Ag2Ga2SeTe3 (Fmm2)

This crystal was built from In2Ga2SeTe3 (Fmm2; itself made from InGaTe2 by substitution) by replacing In by Ag.

Structure relaxed by PBEsol in the program VASP. Relaxed separately: the machine-learned potential MACE-MPA-0.

Computing times, on virtual CPUs of a shared server
Method | k-points | One run
PBEsol (VASP) | 6×6×6 | 5.1 min on 1 CPU
MACE-MPA-0 | n/a | under 1 s on 1 CPU
One run is the wall time to compute the 8-atom cell from scratch, at fixed geometry with those k-points, plus any analysis of its bands, orbitals and charges, which differs between methods.

A machine-learned potential finds that this structure, once disturbed, distorts and gains at least 149 meV per atom.

Property | Method and value
Formation energy (eV/atom) | PBEsol gives −0.084, MACE-MPA-0 gives −0.144
Volume per atom (Å³) | PBEsol gives 24.03, MACE-MPA-0 gives 26.21

It has no band gap in PBEsol.

At 0 K, MACE-MPA-0 finds it unstable, with imaginary vibration at the zone centre (down to 62i cm⁻¹).

The crystal is orthorhombic (Fmm2). Its primitive cell in extended XYZ format, in Å:
8
Lattice="0 5.7309 5.2147 3.2157 0 5.2147 3.2157 5.7309 0" pbc="T T T"
Ga 4.852 5.731 5.216
Ga 1.579 5.731 5.216
Se 3.216 5.731 1.826
Ag 4.824 8.596 7.968
Ag 1.608 2.865 2.753
Te 3.216 5.731 8.336
Te 3.216 3.62 5.201
Te 3.216 7.841 5.201

Ga has 1 Se at 2.41 and 3 Te at 2.62 to 2.67 Å.